Relaxed structures: Nb6Co7

Hydrostatic pressure was applied to Nb6Co7. The atoms and the lattice relaxed at each pressure.

Nb6Co7 (R-3m), at 5 GPa, spin-polarized, relaxed in PBEsol (VASP):
{"group": "R-3m", "cell": {"a": 4.774, "c": 25.518}, "sites": [["Co", "3a", 0, 0, 0], ["Co", "18h", 0.0021, 0.501, 0.591], ["Nb", "6c", 0, 0, 0.1654], ["Nb", "6c", 0, 0, 0.3446], ["Nb", "6c", 0, 0, 0.4493]]}

Nb6Co7 (R-3m), at 10 GPa, spin-polarized, relaxed in r2SCAN (VASP):
{"group": "R-3m", "cell": {"a": 4.798, "c": 25.373}, "sites": [["Co", "3a", 0, 0, 0], ["Co", "18h", 0.001, 0.5005, 0.5914], ["Nb", "6c", 0, 0, 0.1667], ["Nb", "6c", 0, 0, 0.3453], ["Nb", "6c", 0, 0, 0.4499]]}

Nb6Co7 (R-3m), at 10 GPa, spin-polarized, relaxed in PBEsol (VASP):
{"group": "R-3m", "cell": {"a": 4.743, "c": 25.375}, "sites": [["Co", "3a", 0, 0, 0], ["Co", "18h", 0.0017, 0.5009, 0.5911], ["Nb", "6c", 0, 0, 0.1654], ["Nb", "6c", 0, 0, 0.3449], ["Nb", "6c", 0, 0, 0.4494]]}

Nb6Co7 (R-3m), at 15 GPa, spin-polarized, relaxed in r2SCAN (VASP):
{"group": "R-3m", "cell": {"a": 4.768, "c": 25.225}, "sites": [["Co", "3a", 0, 0, 0], ["Co", "18h", 0.0008, 0.5004, 0.5914], ["Nb", "6c", 0, 0, 0.1666], ["Nb", "6c", 0, 0, 0.3455], ["Nb", "6c", 0, 0, 0.45]]}

Nb6Co7 (R-3m), at 15 GPa, spin-polarized, relaxed in PBEsol (VASP):
{"group": "R-3m", "cell": {"a": 4.715, "c": 25.239}, "sites": [["Co", "3a", 0, 0, 0], ["Co", "18h", 0.0014, 0.5007, 0.5911], ["Nb", "6c", 0, 0, 0.1655], ["Nb", "6c", 0, 0, 0.3453], ["Nb", "6c", 0, 0, 0.4496]]}

Nb6Co7 (R-3m), at 20 GPa, spin-polarized, relaxed in r2SCAN (VASP):
{"group": "R-3m", "cell": {"a": 4.74, "c": 25.092}, "sites": [["Co", "3a", 0, 0, 0], ["Co", "18h", 0.0007, 0.5003, 0.5914], ["Nb", "6c", 0, 0, 0.1664], ["Nb", "6c", 0, 0, 0.3457], ["Nb", "6c", 0, 0, 0.45]]}

Nb6Co7 (R-3m), at 20 GPa, spin-polarized, relaxed in PBEsol (VASP):
{"group": "R-3m", "cell": {"a": 4.689, "c": 25.107}, "sites": [["Co", "3a", 0, 0, 0], ["Co", "18h", 0.0012, 0.5006, 0.5912], ["Nb", "6c", 0, 0, 0.1655], ["Nb", "6c", 0, 0, 0.3456], ["Nb", "6c", 0, 0, 0.4497]]}
